Crystal record: Tm6Ni2Sn (Immm)

The starting structure is Materials Project mp-1188573.

Method
VASP relaxed the atoms and the lattice in PBE, with PBE PAW potentials (Ni_pv, Sn_d, Tm_3), a 520 eV cutoff, Gaussian smearing of 0.1 eV and 4×4×4 k-points along the computed cell's own vectors. The spins are collinear and spin–orbit coupling is left out, so no moment has an orbital part. An atom's moment is the part within a sphere round it, so the atoms' moments needn't add up to the cell's.

Computing times, on virtual CPUs of a shared Intel Xeon server
Method | k-points | Work | Runs | Total CPU time
PBE (VASP) | 4×4×4 | 1 cell of 18 atoms, relaxed | 5 | 8.3 h
A total includes any relaxation, mostly from another method's geometry, and further runs for band edges, spin states, other properties or references, whose cells and meshes can differ.

The 4f electrons of Tm are frozen in the core, as in Tm³⁺, so no computed moment includes theirs. By Hund's rules the free ion has 7 μB, from spin and orbit together, and a crystal's field can lower that. The PBE formation energy is against the pure elements, each relaxed by the same method, and has no fitted corrections. In a test on known compounds, such values lay typically 0.05 eV per atom from measured enthalpies, and over 0.18 in one case of ten. It doesn't show whether the crystal is stable against other compounds.

Structure
The crystal is orthorhombic (Immm). Its 18-atom cell in extended XYZ format, in Å:
18
Lattice="-4.581 4.7591 5.0156 4.581 -4.7591 5.0156 4.581 4.7591 -5.0156" pbc="T T T"
Ni 0 1.436 5.016
Ni 4.581 3.323 0
Ni 0 0 8.788
Ni 0 0 1.243
Sn 4.581 0 0
Sn 0 4.759 0
Tm 4.581 -1.952 2.345
Tm 0 6.711 2.671
Tm 0 2.807 2.671
Tm 4.581 1.952 2.345
Tm 1.749 0 6.764
Tm 1.749 0 3.267
Tm 2.832 4.759 -1.748
Tm 2.832 4.759 1.748
Tm 1.906 1.739 0
Tm -2.675 3.02 5.016
Tm 7.256 1.739 0
Tm 2.675 3.02 5.016

Spin moments in μB, without the 4f electrons of Tm, in the same order of atoms:
PBE: 0.00 0.00 0.00 0.00 0.00 0.00 0.00 0.00 0.00 0.00 0.00 0.00 0.00 0.00 0.00 0.00 0.00 0.00

Results
Property | Method and value
Net spin moment of the 18-atom cell, without the 4f electrons of Tm | PBE gives 0.00 μB
Formation energy | PBE gives −0.433 eV/atom
Volume | PBE gives 24.30 Å³ per atom

In PBE the state given has no atom with a moment of 0.1 μB or more, and no gap or one of under 0.1 eV. Its spins started with sizes of 1.5 μB on Ni. The crystal was first relaxed from a start with parallel spins, and two other patterns of signs were then tried at that geometry. Both ended with much the same moments as the first. An order that wasn't tried may lie lower. The relaxation kept the symmetry of the atoms and their starting spins. Any distortions of under 0.02 Å were then averaged out.